MgYCo2Cu2 (Imm2)

This crystal was modelled from MgYCu4 (F-43m) by replacing 50% of the Cu by Co in an ordered pattern.

How was it computed?
The geometry is from r2SCAN (VASP, 500 eV cutoff) under symmetry constraints. Values from PBEsol (GPAW) and the machine-learned potential SevenNet-l3i5 follow a separate relaxation.

Computing times, on virtual CPUs of a shared Intel Xeon server
Method | k-points | One run
r2SCAN (VASP) | 9×9×9 | not given
r2SCAN (GPAW) | 9×9×9 | 6.9 min on 8 CPUs
PBEsol (GPAW) | 9×9×9 | 2.8 min on 8 CPUs
r2SCAN+SOC (VASP) | 9×9×9 | not given
LAK (VASP) | 9×9×9 | not given
r2SCAN-L (VASP) | 9×9×9 | not given
SevenNet-l3i5 | n/a | under 1 s on 1 CPU
PBEsol+DMFT (w2dynamics) | 10×10×10 | not given
One run is the wall time to compute the 6-atom cell from scratch, at fixed geometry with those k-points, plus any analysis of its bands, orbitals and charges, which differs between methods. DMFT's k-points and times are for primitive cells, which can have fewer atoms, and one run covers its bands and all the iterations of its loop.

r2SCAN tends to overstate a metal's moments. The density of states is a broadened average over interpolated bands, and can be 20% or more from the value at the Fermi level itself. The spins were started parallel, and another order may lie lower.

Where are the atoms?
data_MgYCo2Cu2
_symmetry_space_group_name_H-M 'Imm2'
_symmetry_Int_Tables_number 44
_cell_length_a 4.807
_cell_length_b 5.057
_cell_length_c 7.292
_cell_angle_alpha 90
_cell_angle_beta 90
_cell_angle_gamma 90
loop_
_atom_site_label
_atom_site_fract_x
_atom_site_fract_y
_atom_site_fract_z
Mg1 0 0.5 0.2409
Co1 0.251 0 0.3763
Cu1 0 0.245 0.6266
Y1 0 0 0.0032

What does the calculation predict?
Property | Method and value
Formation energy (eV/atom) | r2SCAN gives −0.119, PBEsol gives −0.156, SevenNet-l3i5 gives −0.183
Spin moment per atom (μB) | r2SCAN gives 0.31, PBEsol gives 0.26
Volume per atom (Å³) | r2SCAN gives 14.77, PBEsol gives 14.31, SevenNet-l3i5 gives 14.91
Bulk modulus (GPa) | SevenNet-l3i5 gives 114
Density of states within 0.4 eV of E_F (states/eV per atom) | r2SCAN gives 0.65, PBEsol gives 0.73

It has no band gap in r2SCAN. The hybrid HSE06 in the program VASP has no result, as it failed a test of convergence. Dynamical mean-field theory (PBEsol+DMFT in w2dynamics; U = 7.3 eV and J = 0.88 eV on Co d) describes the paramagnet at 600 K. Such results depend on U and J. The paramagnet is a Fermi liquid. It has a mass enhancement of 2.0 and no large unscreened d moment.

What is known of its stability?
At 0 K, SevenNet-l3i5 finds no imaginary vibration in a supercell of 48 atoms.